Relaxed structures: TiMoN2

The amount of Sn in TiMoN2 was varied, by putting it in place of one Mo atom in cells of 32 and 16 atoms. In each cell the atoms and the lattice relaxed.

Sn substituting for Mo in TiMoN2 (P-6m2), 12.5% Sn, relaxed in r2SCAN (VASP):
{"group": "P-6m2", "cell": {"a": 7.084, "c": 8.559}, "sites": [["Mo", "1b", 0, 0, 0.5], ["Mo", "3j", 0.0091, 0.5046, 0], ["Mo", "3k", 0.5015, 0.003, 0.5], ["N", "1c", "1/3", "2/3", 0], ["N", "1d", "1/3", "2/3", 0.5], ["N", "2g", 0, 0, 0.2495], ["N", "3j", 0.3349, 0.1675, 0], ["N", "3k", 0.3311, 0.1655, 0.5], ["N", "6n", 0.5014, 0.0029, 0.2502], ["Sn", "1a", 0, 0, 0], ["Ti", "2h", "1/3", "2/3", 0.2477], ["Ti", "6n", 0.3402, 0.1701, 0.2579]]}

Sn substituting for Mo in TiMoN2 (P-6m2), 12.5% Sn, relaxed in PBEsol (VASP):
{"group": "P-6m2", "cell": {"a": 7.047, "c": 8.472}, "sites": [["Mo", "1b", 0, 0, 0.5], ["Mo", "3j", 0.0076, 0.5038, 0], ["Mo", "3k", 0.5013, 0.0026, 0.5], ["N", "1c", "1/3", "2/3", 0], ["N", "1d", "1/3", "2/3", 0.5], ["N", "2g", 0, 0, 0.2509], ["N", "3j", 0.337, 0.1685, 0], ["N", "3k", 0.3311, 0.1655, 0.5], ["N", "6n", 0.5009, 0.0017, 0.2503], ["Sn", "1a", 0, 0, 0], ["Ti", "2h", "1/3", "2/3", 0.2484], ["Ti", "6n", 0.3404, 0.1702, 0.2571]]}

Sn substituting for Mo in TiMoN2 (P-6m2), 25% Sn, relaxed in r2SCAN (VASP):
16
Lattice="-1.7013 -2.9468 -4.2863 1.7013 2.9468 -4.2863 7.3102 -0.2915 0" pbc="T T T"
N 5.768 -1.366 -6.676
N 1.923 -1.004 -6.676
Mo 5.293 0.799 -6.676
Sn 1.637 1.019 -6.676
Ti 5.454 -1.184 -4.692
N 3.726 -2.151 -4.533
N 0.047 -1.991 -4.539
Ti 1.955 -1.128 -4.533
N 5.427 0.796 -4.533
N 1.748 0.955 -4.526
Ti 3.656 1.818 -4.533
Ti 7.155 1.763 -4.373
N 1.831 -1.163 -2.39
N 5.507 -1.215 -2.39
Mo 1.999 0.81 -2.39
Mo 5.357 0.911 -2.39

Sn substituting for Mo in TiMoN2 (P-6m2), 25% Sn, relaxed in PBEsol (VASP):
16
Lattice="-1.773 -3.0709 -4.264 1.773 3.0709 -4.264 7.0959 -0.0022 0" pbc="T T T"
N 5.371 -1.053 -6.641
N 1.766 -1.011 -6.641
Mo 5.275 0.994 -6.641
Sn 1.718 1.055 -6.641
Ti 5.285 -1.004 -4.616
N 0.012 -2.054 -4.515
N 3.562 -2.057 -4.509
Ti 1.828 -1.056 -4.509
N 1.785 1.017 -4.503
N 5.335 1.014 -4.509
Ti 3.601 2.015 -4.509
Ti 7.058 2.067 -4.402
N 1.758 -1.024 -2.377
N 5.265 -0.992 -2.377
Mo 1.823 0.995 -2.377
Mo 5.323 1.076 -2.377
